Relaxed structures: LiLuF4

In LiLuF4, every F atom was replaced by H or Cl. Each began in the structure of LiLuF4, and the atoms and the lattice relaxed within its symmetry.

LiLuF4 (I41/a), relaxed in r2SCAN (VASP):
{"group": "I4_1/a", "origin": 2, "cell": {"a": 5.109, "c": 10.54}, "sites": [["F", "16f", 0.1657, 0.4681, 0.7939], ["Li", "4a", 0, 0.25, 0.125], ["Lu", "4b", 0, 0.25, 0.625]]}

LiLuF4 (I41/a), relaxed in LDA (GPAW):
{"group": "I4_1/a", "origin": 2, "cell": {"a": 5.05, "c": 10.332}, "sites": [["F", "16f", 0.1678, 0.0324, 0.7931], ["Li", "4a", 0, 0.25, 0.125], ["Lu", "4b", 0, 0.25, 0.625]]}

LiLuF4 (I41/a), relaxed in mBEEF (VASP):
{"group": "I4_1/a", "origin": 2, "cell": {"a": 5.11, "c": 10.523}, "sites": [["F", "16f", 0.1644, 0.0323, 0.7948], ["Li", "4a", 0, 0.25, 0.125], ["Lu", "4b", 0, 0.25, 0.625]]}

LiLuH4 (I41/a), relaxed in PBEsol (VASP):
{"group": "I4_1/a", "origin": 2, "cell": {"a": 4.835, "c": 10.052}, "sites": [["H", "16f", 0.1596, 0.0456, 0.7923], ["Li", "4a", 0, 0.25, 0.125], ["Lu", "4b", 0, 0.25, 0.625]]}

LiLuCl4 (I41/a), relaxed in PBEsol (VASP):
{"group": "I4_1/a", "origin": 2, "cell": {"a": 6.324, "c": 12.747}, "sites": [["Cl", "16f", 0.1737, 0.4621, 0.7962], ["Li", "4a", 0, 0.25, 0.125], ["Lu", "4b", 0, 0.25, 0.625]]}

LiLuCl4 (I41/a), relaxed in LDA (GPAW):
{"group": "I4_1/a", "origin": 2, "cell": {"a": 6.226, "c": 12.558}, "sites": [["Cl", "16f", 0.1727, 0.4634, 0.7956], ["Li", "4a", 0, 0.25, 0.125], ["Lu", "4b", 0, 0.25, 0.625]]}

LiLuCl4 (I41/a), relaxed in mBEEF (VASP):
{"group": "I4_1/a", "origin": 2, "cell": {"a": 6.311, "c": 13.551}, "sites": [["Cl", "16f", 0.1884, 0.0319, 0.8011], ["Li", "4a", 0, 0.25, 0.125], ["Lu", "4b", 0, 0.25, 0.625]]}

LiLuCl4 (I41/a), relaxed in SCAN (GPAW):
{"group": "I4_1/a", "origin": 2, "cell": {"a": 6.333, "c": 12.895}, "sites": [["Cl", "16f", 0.1764, 0.0366, 0.797], ["Li", "4a", 0, 0.25, 0.125], ["Lu", "4b", 0, 0.25, 0.625]]}
